Relaxed structures: VTi3C3N

Films of VTi3C3N with (11-20) faces were cut to different thicknesses. Each has the bulk's composition, and bare surfaces. The in-plane lattice was held at the bulk's, and all atoms relaxed.

The (11-20) surface of VTi3C3N (R3m), 4.5 Å film, relaxed in r2SCAN:
24
Lattice="9.9637 0.0008 0 -0.911 5.1369 0 0 0 15.9909" pbc="T T F"
C 2.35 1.396 6.438
C 6.818 3.878 6.437
C 3.951 5.043 6.476
Ti 8.632 0.677 6.61
Ti 5.839 1.952 6.577
N -0.411 2.596 6.551
Ti 0.441 4.392 6.609
V 3.158 3.195 6.722
V 3.632 0.616 7.995
C 7.233 1.303 7.995
Ti 0.93 1.909 7.995
C 4.512 2.537 7.995
Ti 8.114 3.235 7.995
C 1.807 3.867 7.995
Ti 5.424 4.499 7.995
N -0.883 5.136 7.995
V 3.158 3.195 9.269
Ti 8.632 0.677 9.381
Ti 5.839 1.952 9.414
N -0.411 2.596 9.44
Ti 0.441 4.392 9.382
C 3.951 5.043 9.515
C 2.35 1.396 9.553
C 6.818 3.878 9.554

The (11-20) surface of VTi3C3N (R3m), 4.5 Å film, relaxed in PBEsol:
24
Lattice="9.8947 0.0014 0 -0.9043 5.0993 0 0 0 15.9909" pbc="T T F"
C 2.338 1.369 6.448
C 6.76 3.841 6.447
C 3.93 5.005 6.482
Ti 8.58 0.69 6.618
Ti 5.797 1.941 6.582
N -0.416 2.569 6.551
Ti 0.442 4.367 6.617
V 3.137 3.172 6.714
N 0.026 0 7.995
V 3.6 0.614 7.995
C 7.182 1.297 7.995
Ti 0.921 1.894 7.995
C 4.47 2.524 7.995
Ti 8.064 3.218 7.995
C 1.806 3.83 7.995
Ti 5.387 4.469 7.995
V 3.137 3.172 9.277
Ti 8.58 0.69 9.373
Ti 5.797 1.941 9.408
N -0.416 2.569 9.44
Ti 0.442 4.367 9.374
C 2.338 1.369 9.542
C 6.76 3.841 9.544
C 3.93 5.005 9.509

The (11-20) surface of VTi3C3N (R3m), 6.0 Å film, relaxed in r2SCAN:
32
Lattice="9.9637 0.0008 0 -0.911 5.1369 0 0 0 17.4863" pbc="T T F"
C 2.314 1.368 6.494
C 6.828 3.885 6.465
C 3.959 5.026 6.509
Ti 8.635 0.665 6.638
Ti 5.835 1.943 6.588
N -0.428 2.581 6.565
Ti 0.474 4.453 6.629
V 3.159 3.202 6.798
V 3.617 0.625 7.824
Ti 8.134 3.229 7.85
N 0.017 0.007 7.908
C 7.242 1.292 7.899
Ti 0.928 1.931 7.912
Ti 5.417 4.49 7.914
C 4.496 2.547 7.965
C 1.83 3.857 7.981
C 2.286 1.288 9.506
C 4.041 5.115 9.521
Ti 8.59 0.661 9.637
Ti 5.873 1.922 9.572
N -0.438 2.575 9.578
C 6.786 3.86 9.587
Ti 0.472 4.5 9.575
V 3.162 3.194 9.662
V 3.615 0.634 10.689
Ti 8.179 3.233 10.849
N 0.027 0.013 10.921
Ti 0.929 1.885 10.857
Ti 5.379 4.511 10.898
C 7.284 1.317 11.021
C 4.415 2.457 10.977
C 1.859 3.937 10.992

The (11-20) surface of VTi3C3N (R3m), 6.0 Å film, relaxed in PBEsol:
32
Lattice="9.8947 0.0014 0 -0.9043 5.0993 0 0 0 17.4863" pbc="T T F"
C 2.306 1.363 6.498
C 6.775 3.855 6.476
C 3.928 4.983 6.512
Ti 5.792 1.934 6.604
N -0.423 2.564 6.562
Ti 0.466 4.411 6.642
Ti 8.583 0.669 6.651
V 3.136 3.176 6.806
N 0.017 0.007 7.935
V 3.59 0.621 7.861
C 7.188 1.285 7.918
Ti 0.915 1.914 7.936
Ti 8.086 3.208 7.88
Ti 5.383 4.46 7.929
C 4.464 2.53 7.992
C 1.822 3.826 8.003
C 2.274 1.276 9.483
Ti 0.463 4.464 9.55
C 4.011 5.08 9.494
Ti 8.538 0.658 9.606
Ti 5.835 1.91 9.558
N -0.435 2.556 9.552
V 3.138 3.17 9.626
C 6.736 3.834 9.568
V 3.588 0.627 10.681
Ti 0.918 1.861 10.844
Ti 8.131 3.218 10.835
N 0.029 0.014 10.925
Ti 5.34 4.484 10.882
C 7.227 1.305 11.011
C 4.38 2.434 10.974
C 1.853 3.913 10.988

The (11-20) surface of VTi3C3N (R3m), 7.5 Å film, relaxed in r2SCAN:
40
Lattice="9.9637 0.0008 0 -0.911 5.1369 0 0 0 18.9817" pbc="T T F"
C 6.826 3.882 6.44
C 2.323 1.406 6.472
C 3.924 5.025 6.49
Ti 8.636 0.661 6.613
Ti 5.819 1.948 6.576
N -0.411 2.599 6.565
Ti 0.474 4.428 6.634
V 3.156 3.196 6.777
N 0.023 0.006 7.93
V 3.649 0.611 7.948
C 7.238 1.293 7.895
Ti 0.934 1.925 7.945
Ti 8.121 3.225 7.914
Ti 5.425 4.494 7.947
C 4.491 2.547 7.971
C 1.832 3.856 7.994
Ti 8.604 0.658 9.491
C 2.302 1.276 9.491
Ti 5.858 1.919 9.491
N -0.445 2.566 9.491
V 3.151 3.191 9.491
C 6.793 3.866 9.491
Ti 0.48 4.51 9.491
C 4.028 5.131 9.491
V 3.649 0.611 11.034
Ti 0.934 1.925 11.037
C 4.491 2.547 11.011
C 1.832 3.856 10.988
Ti 5.425 4.494 11.035
N 0.023 0.006 11.052
C 7.238 1.293 11.087
Ti 8.121 3.225 11.067
V 3.156 3.196 12.205
Ti 0.474 4.428 12.347
Ti 8.636 0.661 12.369
Ti 5.819 1.948 12.406
N -0.411 2.599 12.416
C 2.323 1.406 12.51
C 6.826 3.882 12.542
C 3.924 5.025 12.492

The (11-20) surface of VTi3C3N (R3m), 7.5 Å film, relaxed in PBEsol:
40
Lattice="9.8947 0.0014 0 -0.9043 5.0993 0 0 0 18.9817" pbc="T T F"
C 2.314 1.382 6.491
C 6.771 3.849 6.456
C 3.9 4.989 6.501
Ti 8.584 0.671 6.63
Ti 5.778 1.934 6.595
N -0.41 2.572 6.573
Ti 0.471 4.401 6.653
V 3.135 3.173 6.789
N 0.021 0.007 7.946
C 7.187 1.284 7.913
Ti 8.07 3.205 7.932
V 3.616 0.611 7.969
Ti 0.923 1.911 7.965
C 4.46 2.53 7.991
C 1.821 3.828 8.011
Ti 5.387 4.461 7.959
Ti 8.549 0.653 9.491
C 2.295 1.268 9.491
Ti 5.822 1.906 9.491
N -0.442 2.548 9.491
V 3.132 3.17 9.491
C 6.741 3.836 9.491
Ti 0.466 4.474 9.491
C 4.001 5.091 9.491
N 0.021 0.007 11.035
V 3.616 0.611 11.012
Ti 0.923 1.911 11.017
C 4.46 2.53 10.99
Ti 8.07 3.205 11.049
C 1.821 3.828 10.971
Ti 5.387 4.461 11.022
C 7.187 1.284 11.069
V 3.135 3.173 12.193
Ti 0.471 4.401 12.329
Ti 8.584 0.671 12.352
Ti 5.778 1.934 12.387
N -0.41 2.572 12.409
C 2.314 1.382 12.491
C 6.771 3.849 12.525
C 3.9 4.989 12.481
